Relaxed structures: TiVS4

Biaxial strain was applied to TiVS4 in the (0001) plane. Positive strain is tensile. The atoms and the rest of the lattice relaxed, so that the only stress is the imposed one.

TiVS4 (P-3m1), -0.8% biaxial strain in the (0001) plane, spin-polarized, relaxed in PBE+D3(BJ) (VASP):
{"group": "P-3m1", "cell": {"a": 3.233, "c": 11.119}, "sites": [["S", "2d", "1/3", "2/3", 0.1333], ["S", "2d", "1/3", "2/3", 0.6289], ["Ti", "1a", 0, 0, 0], ["V", "1b", 0, 0, 0.5]]}

TiVS4 (P-3m1), -1.6% biaxial strain in the (0001) plane, spin-polarized, relaxed in PBE+D3(BJ) (VASP):
{"group": "P-3m1", "cell": {"a": 3.207, "c": 11.18}, "sites": [["S", "2d", "1/3", "2/3", 0.1336], ["S", "2d", "1/3", "2/3", 0.6291], ["Ti", "1a", 0, 0, 0], ["V", "1b", 0, 0, 0.5]]}

TiVS4 (P-3m1), -2.4% biaxial strain in the (0001) plane, spin-polarized, relaxed in PBE+D3(BJ) (VASP):
{"group": "P-3m1", "cell": {"a": 3.181, "c": 11.227}, "sites": [["S", "2d", "1/3", "2/3", 0.134], ["S", "2d", "1/3", "2/3", 0.6293], ["Ti", "1a", 0, 0, 0], ["V", "1b", 0, 0, 0.5]]}

TiVS4 (P-3m1), -2.4% biaxial strain in the (0001) plane, other dimensions held, spin-polarized, relaxed in PBE+D3(BJ) (VASP):
{"group": "P-3m1", "cell": {"a": 3.181, "c": 11.056}, "sites": [["S", "2d", "1/3", "2/3", 0.1357], ["S", "2d", "1/3", "2/3", 0.631], ["Ti", "1a", 0, 0, 0], ["V", "1b", 0, 0, 0.5]]}
